Relaxed structures: MnCo5Ga4

In MnCo5Ga4, every Co atom was replaced by Fe, Ni, Ru or Pt. Each began in the structure of MnCo5Ga4, and the atoms and the lattice relaxed within its symmetry.

MnCo5Ga4 (P4/mmm), spin-polarized, relaxed in PBEsol (our DFT code):
{"group": "P4/mmm", "cell": {"a": 2.844, "c": 14.105}, "sites": [["Co", "1d", 0.5, 0.5, 0.5], ["Co", "2h", 0.5, 0.5, 0.0977], ["Co", "2h", 0.5, 0.5, 0.2994], ["Ga", "2g", 0, 0, 0.1962], ["Ga", "2g", 0, 0, 0.3991], ["Mn", "1a", 0, 0, 0]]}

MnCo5Ga4 (P4/mmm), spin-polarized, relaxed in HSEsol (our DFT code) (doubtful):
{"group": "P4/mmm", "cell": {"a": 2.87, "c": 14.259}, "sites": [["Co", "1d", 0.5, 0.5, 0.5], ["Co", "2h", 0.5, 0.5, 0.105], ["Co", "2h", 0.5, 0.5, 0.3031], ["Ga", "2g", 0, 0, 0.2022], ["Ga", "2g", 0, 0, 0.3998], ["Mn", "1a", 0, 0, 0]]}

MnNi5Ga4 (P4/mmm), spin-polarized, relaxed in BEEF-vdW (VASP):
{"group": "P4/mmm", "cell": {"a": 2.95, "c": 14.44}, "sites": [["Ga", "2g", 0, 0, 0.1978], ["Ga", "2g", 0, 0, 0.3996], ["Mn", "1a", 0, 0, 0], ["Ni", "1d", 0.5, 0.5, 0.5], ["Ni", "2h", 0.5, 0.5, 0.1008], ["Ni", "2h", 0.5, 0.5, 0.2997]]}

MnNi5Ga4 (P4/mmm), spin-polarized, relaxed in HSEsol (our DFT code):
{"group": "P4/mmm", "cell": {"a": 2.839, "c": 14.663}, "sites": [["Ga", "2g", 0, 0, 0.2044], ["Ga", "2g", 0, 0, 0.4021], ["Mn", "1a", 0, 0, 0], ["Ni", "1d", 0.5, 0.5, 0.5], ["Ni", "2h", 0.5, 0.5, 0.1075], ["Ni", "2h", 0.5, 0.5, 0.304]]}

MnNi5Ga4 (P4/mmm), spin-polarized, relaxed in HSE06 (our DFT code) (doubtful):
{"group": "P4/mmm", "cell": {"a": 2.966, "c": 13.952}, "sites": [["Ga", "2g", 0, 0, 0.2049], ["Ga", "2g", 0, 0, 0.4017], ["Mn", "1a", 0, 0, 0], ["Ni", "1d", 0.5, 0.5, 0.5], ["Ni", "2h", 0.5, 0.5, 0.1074], ["Ni", "2h", 0.5, 0.5, 0.3041]]}

MnRu5Ga4 (P4/mmm), spin-polarized, relaxed in PBEsol (our DFT code):
{"group": "P4/mmm", "cell": {"a": 2.981, "c": 14.876}, "sites": [["Ga", "2g", 0, 0, 0.1988], ["Ga", "2g", 0, 0, 0.3991], ["Mn", "1a", 0, 0, 0], ["Ru", "1d", 0.5, 0.5, 0.5], ["Ru", "2h", 0.5, 0.5, 0.0962], ["Ru", "2h", 0.5, 0.5, 0.2975]]}

MnRu5Ga4 (P4/mmm), spin-polarized, relaxed in BEEF-vdW (VASP):
{"group": "P4/mmm", "cell": {"a": 3.028, "c": 15.114}, "sites": [["Ga", "2g", 0, 0, 0.1988], ["Ga", "2g", 0, 0, 0.3992], ["Mn", "1a", 0, 0, 0], ["Ru", "1d", 0.5, 0.5, 0.5], ["Ru", "2h", 0.5, 0.5, 0.0966], ["Ru", "2h", 0.5, 0.5, 0.2976]]}

MnPt5Ga4 (P4/mmm), spin-polarized, relaxed in BEEF-vdW (VASP):
{"group": "P4/mmm", "cell": {"a": 3.299, "c": 14.282}, "sites": [["Ga", "2g", 0, 0, 0.196], ["Ga", "2g", 0, 0, 0.3991], ["Mn", "1a", 0, 0, 0], ["Pt", "1d", 0.5, 0.5, 0.5], ["Pt", "2h", 0.5, 0.5, 0.101], ["Pt", "2h", 0.5, 0.5, 0.2999]]}

MnPt5Ga4 (P4/mmm), spin-polarized, relaxed in r2SCAN (our DFT code):
{"group": "P4/mmm", "cell": {"a": 3.253, "c": 14.07}, "sites": [["Ga", "2g", 0, 0, 0.1969], ["Ga", "2g", 0, 0, 0.3995], ["Mn", "1a", 0, 0, 0], ["Pt", "1d", 0.5, 0.5, 0.5], ["Pt", "2h", 0.5, 0.5, 0.1021], ["Pt", "2h", 0.5, 0.5, 0.3006]]}

MnPt5Ga4 (P4/mmm), spin-polarized, relaxed in HSEsol (our DFT code):
{"group": "P4/mmm", "cell": {"a": 3.221, "c": 14.041}, "sites": [["Ga", "2g", 0, 0, 0.1975], ["Ga", "2g", 0, 0, 0.3992], ["Mn", "1a", 0, 0, 0], ["Pt", "1d", 0.5, 0.5, 0.5], ["Pt", "2h", 0.5, 0.5, 0.1042], ["Pt", "2h", 0.5, 0.5, 0.3017]]}

MnPt5Ga4 (P4/mmm), spin-polarized, relaxed in HSE06 (our DFT code):
{"group": "P4/mmm", "cell": {"a": 3.251, "c": 14.16}, "sites": [["Ga", "2g", 0, 0, 0.1977], ["Ga", "2g", 0, 0, 0.3993], ["Mn", "1a", 0, 0, 0], ["Pt", "1d", 0.5, 0.5, 0.5], ["Pt", "2h", 0.5, 0.5, 0.1046], ["Pt", "2h", 0.5, 0.5, 0.3019]]}

MnRu5Ga4 (P4/mmm), held on the lattice of MnCo5Ga4, spin-polarized, relaxed in PBEsol (our DFT code):
{"group": "P4/mmm", "cell": {"a": 2.844, "c": 14.105}, "sites": [["Ga", "2g", 0, 0, 0.1993], ["Ga", "2g", 0, 0, 0.3994], ["Mn", "1a", 0, 0, 0], ["Ru", "1d", 0.5, 0.5, 0.5], ["Ru", "2h", 0.5, 0.5, 0.097], ["Ru", "2h", 0.5, 0.5, 0.298]]}

MnRu5Ga4 (P4/mmm), held on the lattice of MnCo5Ga4, spin-polarized, relaxed in BEEF-vdW (VASP):
{"group": "P4/mmm", "cell": {"a": 2.907, "c": 14.274}, "sites": [["Ga", "2g", 0, 0, 0.1991], ["Ga", "2g", 0, 0, 0.3993], ["Mn", "1a", 0, 0, 0], ["Ru", "1d", 0.5, 0.5, 0.5], ["Ru", "2h", 0.5, 0.5, 0.0971], ["Ru", "2h", 0.5, 0.5, 0.298]]}

MnRu5Ga4 (P4/mmm), held on the lattice of MnCo5Ga4, spin-polarized, relaxed in r2SCAN (our DFT code):
{"group": "P4/mmm", "cell": {"a": 2.885, "c": 14.046}, "sites": [["Ga", "2g", 0, 0, 0.1998], ["Ga", "2g", 0, 0, 0.3996], ["Mn", "1a", 0, 0, 0], ["Ru", "1d", 0.5, 0.5, 0.5], ["Ru", "2h", 0.5, 0.5, 0.0981], ["Ru", "2h", 0.5, 0.5, 0.2985]]}

MnRu5Ga4 (P4/mmm), held on the lattice of MnCo5Ga4, spin-polarized, relaxed in HSEsol (our DFT code):
{"group": "P4/mmm", "cell": {"a": 2.87, "c": 14.26}, "sites": [["Ga", "2g", 0, 0, 0.2014], ["Ga", "2g", 0, 0, 0.4002], ["Mn", "1a", 0, 0, 0], ["Ru", "1d", 0.5, 0.5, 0.5], ["Ru", "2h", 0.5, 0.5, 0.0991], ["Ru", "2h", 0.5, 0.5, 0.2986]]}
